Computed properties of La4Al3Ga (C2/m)

This crystal was modelled from LaAl (Cmcm) by replacing 25% of the Al by Ga in an ordered pattern.

Method
Structure relaxed by r2SCAN in our DFT code. Relaxed separately: PBEsol (our DFT code) and the machine-learned potential PET-OMAD-S.

Computing times, on virtual CPUs of a shared AMD EPYC server
Method | k-points | One run
r2SCAN (our DFT code) | 6×6×6 | 94 s on 1 CPU
PBEsol (our DFT code) | 6×6×6 | 65 s on 1 CPU
PET-OMAD-S | n/a | under 1 s on 1 CPU
One run is the wall time to compute the 8-atom cell from scratch, at fixed geometry with those k-points, plus any analysis of its bands, orbitals and charges, which differs between methods.

The density of states is a broadened average over interpolated bands, and can be 20% or more from the value at the Fermi level itself.

Structure
data_La4Al3Ga
_symmetry_space_group_name_H-M 'C2/m'
_symmetry_Int_Tables_number 12
_cell_length_a 7.718
_cell_length_b 9.472
_cell_length_c 5.747
_cell_angle_alpha 90
_cell_angle_beta 90.1
_cell_angle_gamma 90
loop_
_atom_site_label
_atom_site_fract_x
_atom_site_fract_y
_atom_site_fract_z
Ga1 0 0 0
Al1 0 0 0.5
Al2 0.3003 0 0.2516
La1 0.1643 0.3228 0.2482

Stability
At 0 K, PBEsol finds no imaginary vibration at the zone centre, though PET-OMAD-S finds it unstable, with imaginary vibration at the zone centre (down to 77i cm⁻¹). Its r2SCAN energy of mixing from LaAl and LaGa in the Cmcm structure is +11 meV/atom.

Properties
Property | r2SCAN | PBEsol | PET-OMAD-S
Formation energy (eV/atom) | −0.504 | −0.446 | −0.463
Volume per atom (Å³) | 26.26 | 25.13 | 24.99
Bulk modulus (GPa) | 55 | 57 | n/a
Density of states within 0.4 eV of E_F (states/eV per atom) | 0.59 | 0.67 | n/a
Shear modulus (GPa) | 35 | 35 | n/a
Debye temperature from elasticity (K) | 277 | 275 | n/a

It has no band gap in r2SCAN, and the states at the Fermi level are mainly La d. PBEsol in the program GPAW has no result, as it didn't converge within the allowed steps. LDA in the program GPAW has no result, as it didn't converge within the allowed steps.